Relaxed structures: RhCu

In RhCu at 12 GPa, every Rh atom was replaced by Ni, Ru or Pt. Each began in the structure of RhCu, and the atoms and the lattice relaxed at 12 GPa within its symmetry.

RhCu (Pm-3m), at 12 GPa, relaxed in PBE (VASP):
{"group": "Pm-3m", "cell": {"a": 2.919}, "sites": [["Cu", "1a", 0, 0, 0], ["Rh", "1b", 0.5, 0.5, 0.5]]}

RhCu (Pm-3m), at 12 GPa, relaxed in PW91 (GPAW):
{"group": "Pm-3m", "cell": {"a": 2.926}, "sites": [["Cu", "1a", 0, 0, 0], ["Rh", "1b", 0.5, 0.5, 0.5]]}

NiCu (Pm-3m), at 12 GPa, spin-polarized, relaxed in PBE (VASP):
{"group": "Pm-3m", "cell": {"a": 2.779}, "sites": [["Cu", "1a", 0, 0, 0], ["Ni", "1b", 0.5, 0.5, 0.5]]}

NiCu (Pm-3m), at 12 GPa, spin-polarized, relaxed in PW91 (GPAW):
{"group": "Pm-3m", "cell": {"a": 2.78}, "sites": [["Cu", "1a", 0, 0, 0], ["Ni", "1b", 0.5, 0.5, 0.5]]}

RuCu (Pm-3m), at 12 GPa, relaxed in PBE (VASP):
{"group": "Pm-3m", "cell": {"a": 2.909}, "sites": [["Cu", "1a", 0, 0, 0], ["Ru", "1b", 0.5, 0.5, 0.5]]}

RuCu (Pm-3m), at 12 GPa, relaxed in PW91 (GPAW):
{"group": "Pm-3m", "cell": {"a": 2.911}, "sites": [["Cu", "1a", 0, 0, 0], ["Ru", "1b", 0.5, 0.5, 0.5]]}

PtCu (Pm-3m), at 12 GPa, relaxed in PBE (VASP):
{"group": "Pm-3m", "cell": {"a": 2.968}, "sites": [["Cu", "1a", 0, 0, 0], ["Pt", "1b", 0.5, 0.5, 0.5]]}

PtCu (Pm-3m), at 12 GPa, relaxed in PW91 (GPAW):
{"group": "Pm-3m", "cell": {"a": 2.972}, "sites": [["Cu", "1a", 0, 0, 0], ["Pt", "1b", 0.5, 0.5, 0.5]]}
